KNa2Au3Sb2 (R3m)

KNa2Au3Sb2 was built from Rb3Au3Sb2 (R-3m) by replacing Rb by K, then replacing 66.7% of the K by Na in an ordered pattern.

How was it computed?
Structure relaxed by PBE in the program VASP. Relaxed separately: the machine-learned potential PET-MAD-S 1.6.

Computing times, on virtual CPUs of a shared server
Method | k-points | One run
PBE (VASP) | 7×7×7 | 4.2 min on 1 CPU
PET-MAD-S 1.6 | n/a | under 1 s on 1 CPU
One run is the wall time to compute the 8-atom cell from scratch, at fixed geometry with those k-points, plus any analysis of its bands, orbitals and charges, which differs between methods.

Where are the atoms?
data_KNa2Au3Sb2
_symmetry_space_group_name_H-M 'R3m'
_symmetry_Int_Tables_number 160
_cell_length_a 6.045
_cell_length_b 6.045
_cell_length_c 21.897
_cell_angle_alpha 90
_cell_angle_beta 90
_cell_angle_gamma 120
loop_
_atom_site_label
_atom_site_fract_x
_atom_site_fract_y
_atom_site_fract_z
Na1 0 0 0.4651
K1 0 0 0.922
Na2 0 0 0.0836
Sb1 0 0 0.2441
Sb2 0 0 0.7684
Au1 0.5009 0.0018 0.0056

What does the calculation predict?
Property | Method and value
Band gap (eV) | PBE gives 0.36
Formation energy (eV/atom) | PBE gives −0.376, PET-MAD-S 1.6 gives −0.428
Volume per atom (Å³) | PBE gives 28.87, PET-MAD-S 1.6 gives 27.87
Harmonic-mean electron mass (m_e) | PBE gives 0.115
Harmonic-mean hole mass (m_e) | PBE gives 0.28

In PBE the gap is indirect; the valence edge is mainly Au d; the conduction edge is mainly Au p and Na s.

What is known of its stability?
At 0 K, local-orbital PBE in the program SIESTA finds no imaginary vibration at the zone centre, though PET-MAD-S 1.6 finds almost no stiffness against one strain.